Relaxed structures: SrRhAuGa2

One point defect at a time was put into SrRhAuGa2: Sr vacancy; Ga-on-Sr antisite; Rh-on-Au antisite. The perfect cell has 30 atoms. Its lattice was held, and the atoms relaxed.

A neutral Sr vacancy in SrRhAuGa2 (P4/nmm), 30-atom cell, relaxed in r2SCAN:
{"group": "Cmm2", "cell": {"a": 6.211, "b": 18.634, "c": 10.443}, "sites": [["Au", "2a", 0, 0, 0.6376], ["Au", "2b", 0, 0.5, 0.3626], ["Au", "4e", 0, 0.1673, 0.3604], ["Au", "4e", 0, 0.3332, 0.6365], ["Ga", "2a", 0, 0, 0.894], ["Ga", "2b", 0, 0.5, 0.1135], ["Ga", "4c", 0.25, 0.25, 0.4991], ["Ga", "4e", 0, 0.1647, 0.1093], ["Ga", "4e", 0, 0.3349, 0.893], ["Ga", "8f", 0.2459, 0.0827, 0.4961], ["Rh", "4c", 0.25, 0.25, 0.0007], ["Rh", "8f", 0.249, 0.4174, 0.0014], ["Sr", "2b", 0, 0.5, 0.7657], ["Sr", "4e", 0, 0.1663, 0.7672], ["Sr", "4e", 0, 0.3343, 0.2347]]}

A neutral Sr vacancy in SrRhAuGa2 (P4/nmm), 30-atom cell, relaxed in PBEsol:
{"group": "Cmm2", "cell": {"a": 6.161, "b": 18.483, "c": 10.408}, "sites": [["Au", "2a", 0, 0, 0.6379], ["Au", "2b", 0, 0.5, 0.3623], ["Au", "4e", 0, 0.1673, 0.3595], ["Au", "4e", 0, 0.3329, 0.638], ["Ga", "2a", 0, 0, 0.8911], ["Ga", "2b", 0, 0.5, 0.1153], ["Ga", "4c", 0.25, 0.25, 0.4991], ["Ga", "4e", 0, 0.1643, 0.1107], ["Ga", "4e", 0, 0.3347, 0.8911], ["Ga", "8f", 0.2469, 0.0831, 0.4966], ["Rh", "4c", 0.25, 0.25, 0.0011], ["Rh", "8f", 0.2488, 0.4176, 0.0006], ["Sr", "2b", 0, 0.5, 0.7665], ["Sr", "4e", 0, 0.1663, 0.7686], ["Sr", "4e", 0, 0.334, 0.2334]]}

A neutral Ga-on-Sr antisite in SrRhAuGa2 (P4/nmm), 30-atom cell, relaxed in r2SCAN:
{"group": "Cmm2", "cell": {"a": 6.211, "b": 18.634, "c": 10.443}, "sites": [["Au", "2a", 0, 0, 0.6316], ["Au", "2b", 0, 0.5, 0.3694], ["Au", "4e", 0, 0.1677, 0.3642], ["Au", "4e", 0, 0.3325, 0.6418], ["Ga", "2a", 0, 0, 0.1342], ["Ga", "2a", 0, 0, 0.8775], ["Ga", "2b", 0, 0.5, 0.123], ["Ga", "4c", 0.25, 0.25, 0.504], ["Ga", "4e", 0, 0.1684, 0.1156], ["Ga", "4e", 0, 0.3349, 0.8953], ["Ga", "8f", 0.248, 0.0846, 0.4999], ["Rh", "4c", 0.25, 0.25, 0.0025], ["Rh", "8f", 0.2473, 0.0818, 0.0085], ["Sr", "2b", 0, 0.5, 0.7644], ["Sr", "4e", 0, 0.1672, 0.7673], ["Sr", "4e", 0, 0.3333, 0.2424]]}

A neutral Ga-on-Sr antisite in SrRhAuGa2 (P4/nmm), 30-atom cell, relaxed in PBEsol:
{"group": "Cmm2", "cell": {"a": 6.161, "b": 18.483, "c": 10.408}, "sites": [["Au", "2a", 0, 0, 0.6334], ["Au", "2b", 0, 0.5, 0.3681], ["Au", "4e", 0, 0.1672, 0.3631], ["Au", "4e", 0, 0.3325, 0.6424], ["Ga", "2a", 0, 0, 0.1398], ["Ga", "2a", 0, 0, 0.8777], ["Ga", "2b", 0, 0.5, 0.1238], ["Ga", "4c", 0.25, 0.25, 0.5033], ["Ga", "4e", 0, 0.1683, 0.1166], ["Ga", "4e", 0, 0.335, 0.8932], ["Ga", "8f", 0.2486, 0.0844, 0.5001], ["Rh", "4c", 0.25, 0.25, 0.002], ["Rh", "8f", 0.2475, 0.0818, 0.0079], ["Sr", "2b", 0, 0.5, 0.7654], ["Sr", "4e", 0, 0.1671, 0.7682], ["Sr", "4e", 0, 0.3333, 0.241]]}

A neutral Rh-on-Au antisite in SrRhAuGa2 (P4/nmm), 30-atom cell, relaxed in r2SCAN:
{"group": "Cmm2", "cell": {"a": 6.211, "b": 18.634, "c": 10.443}, "sites": [["Au", "2b", 0, 0.5, 0.3622], ["Au", "4e", 0, 0.166, 0.3631], ["Au", "4e", 0, 0.335, 0.6354], ["Ga", "2a", 0, 0, 0.8789], ["Ga", "2b", 0, 0.5, 0.1064], ["Ga", "4c", 0.25, 0.25, 0.4996], ["Ga", "4e", 0, 0.1663, 0.1088], ["Ga", "4e", 0, 0.3336, 0.8924], ["Ga", "8f", 0.239, 0.0792, 0.5068], ["Rh", "2a", 0, 0, 0.6344], ["Rh", "4c", 0.25, 0.25, 0.0006], ["Rh", "8f", 0.2469, 0.0825, 0.9977], ["Sr", "2a", 0, 0, 0.2348], ["Sr", "2b", 0, 0.5, 0.7636], ["Sr", "4e", 0, 0.1674, 0.7635], ["Sr", "4e", 0, 0.3346, 0.2373]]}

A neutral Rh-on-Au antisite in SrRhAuGa2 (P4/nmm), 30-atom cell, relaxed in PBEsol:
{"group": "Cmm2", "cell": {"a": 6.161, "b": 18.483, "c": 10.408}, "sites": [["Au", "2b", 0, 0.5, 0.3617], ["Au", "4e", 0, 0.166, 0.3624], ["Au", "4e", 0, 0.3347, 0.6372], ["Ga", "2a", 0, 0, 0.8768], ["Ga", "2b", 0, 0.5, 0.1085], ["Ga", "4c", 0.25, 0.25, 0.4997], ["Ga", "4e", 0, 0.1662, 0.1106], ["Ga", "4e", 0, 0.3337, 0.8907], ["Ga", "8f", 0.2406, 0.0798, 0.5066], ["Rh", "2a", 0, 0, 0.6339], ["Rh", "4c", 0.25, 0.25, 0.0006], ["Rh", "8f", 0.2465, 0.0823, 0.9978], ["Sr", "2a", 0, 0, 0.2345], ["Sr", "2b", 0, 0.5, 0.7641], ["Sr", "4e", 0, 0.1671, 0.7645], ["Sr", "4e", 0, 0.3345, 0.2358]]}
